LiHgVF6 (P-31c)

The starting structure is that of LiCdCrF6 (P-31c), with Cr replaced by V, and Cd replaced by Hg.

VASP relaxed the atoms and the lattice in PBE+U, with PBE PAW potentials (Li_sv, F, V_pv, Hg), a 520 eV cutoff, Gaussian smearing of 0.05 eV, U = 3.25 eV on V d and 5×5×2 k-points along the computed cell's own vectors. r2SCAN was run once at that geometry, with no U, from the same starting spins. The spins are collinear and spin–orbit coupling is left out, so no moment has an orbital part. An atom's moment is the part within a sphere round it, so the atoms' moments needn't add up to the cell's. In a test, such moments on V to Ni lay typically 0.2 to 0.4 μB from measured ordered moments. In a test, a search of spin orders like the one below ended with antiparallel spins for three in four known antiferromagnets, and with parallel ones for seven in eight ferromagnets.

Computing times, on virtual CPUs of a shared Intel Xeon server
Method | k-points | Work | Runs | Total CPU time
PBE+U (VASP) | 5×5×2 | 1 cell of 18 atoms, relaxed | 3 | 28 min
r2SCAN (VASP) | 5×5×2 | 1 cell of 18 atoms, fixed geometry | 1 | 49 min
A total includes any relaxation, mostly from another method's geometry, and further runs for band edges, spin states, other properties or references, whose cells and meshes can differ.

The PBE+U formation energy is against the pure elements, each relaxed by the same method but with no U on V. It includes the fitted corrections of Wang et al. (2021) that the Materials Project uses: −0.462 eV for each F and −1.700 eV for each V. In a test on known compounds, such values lay typically 0.05 eV per atom from measured enthalpies, and over 0.18 in one case of ten. It doesn't show whether the crystal is stable against other compounds.

The crystal is trigonal, P-31c (No. 163), with a = 5.285 Å, c = 9.948 Å. These and the sites are of the conventional cell, and the computed one has 18 atoms.

Element | Site | Position | Spin moment in PBE+U (μB) | Spin moment in r2SCAN (μB)
Li | 2d | 2/3, 1/3, 1/4 | 0.00 | 0.00
F | 12i | 0.0113, 0.3647, 0.3593 | 0.00 | 0.00
V | 2c | 1/3, 2/3, 1/4 | 1.88 | 1.83
Hg | 2b | 0, 0, 0 | 0.02 | 0.03

Net spin moment of the 18-atom cell: PBE+U gives 4.00 μB, r2SCAN gives 4.01 μB
Formation energy: PBE+U gives −2.727 eV/atom
Volume: PBE+U gives 13.37 Å³ per atom

In PBE+U the state given has parallel spins, and a gap at the computed k-points. Its spins started with sizes of 3 μB on V. The crystal was first relaxed from a start with parallel spins, and one other pattern of signs was then tried at that geometry. The first state is the one given. The other had antiparallel spins that cancel, and lay within 1 meV per atom of V of it, above or below. So small a difference leaves the true order open. The relaxation kept the symmetry of the atoms and their starting spins. Any distortions of under 0.02 Å were then averaged out.